Crystal record: Ba8Pt3S (R-3m)

The starting structure is a calculated one from the Alexandria database (agm006022294).

We optimised the atoms and lattice with plane-wave r2SCAN in our DFT code, keeping the symmetry. For comparison we relaxed it with PBEsol (our DFT code), the machine-learned potential PET-OMAD-S and the hybrid HSEsol (our DFT code).

Computing times, on virtual CPUs of a shared AMD EPYC server
Method | k-points | One run
r2SCAN (our DFT code) | 4×4×4 | 70 s on 1 CPU
r2SCAN (VASP) | 4×4×4 | not given
PBEsol (our DFT code) | 4×4×4 | 42 s on 1 CPU
mBEEF (VASP) | 4×4×4 | not given
r2SCAN+rVV10 (our DFT code) | 4×4×4 | 34 s on 2 CPUs
HSEsol (our DFT code) | 4×4×4 | 65 s on 8 CPUs
HSE06 (our DFT code) | 4×4×4 | 65 s on 8 CPUs
PET-OMAD-S | n/a | under 1 s on 1 CPU
One run is the wall time to compute the 12-atom cell from scratch, at fixed geometry with those k-points, plus any analysis of its bands, orbitals and charges, which differs between methods.

The formation energy's elemental references include the S8 molecule. HSEsol tends to make a metal's bands too wide and its moments too large, so a GGA is often nearer to measurement. HSEsol is HSE06's screened hybrid on PBEsol in place of PBE. The density of states is a broadened average over interpolated bands, and can be 20% or more from the value at the Fermi level itself. The k-mesh alone can make changes of about 3% in the density of states, so its trend here is hardly resolved.

{"space_group": "R-3m (No. 166, hexagonal axes)", "abc_angstrom": [9.204, 9.204, 22.846], "angles": [90, 90, 120], "sites": [["S", "3b", 0, 0, 0.5], ["Ba", "6c", 0, 0, 0.2418], ["Ba", "18h", 0.1648, 0.3296, 0.0932], ["Pt", "9d", 0, 0.5, 0.5]]}

Method | Formation energy (eV/atom) | Bulk modulus (GPa) | Density of states within 0.4 eV of E_F (states/eV per atom) | Shear modulus (GPa)
r2SCAN | −0.919 | n/a | 0.72 | n/a
PBEsol | −0.777 | 16 | 0.73 | 6
PET-OMAD-S | −0.725 | 21 | n/a | 19
HSEsol | n/a | 16 | 0.59 | 7

At 0 K, PBEsol finds no imaginary vibration at the zone centre.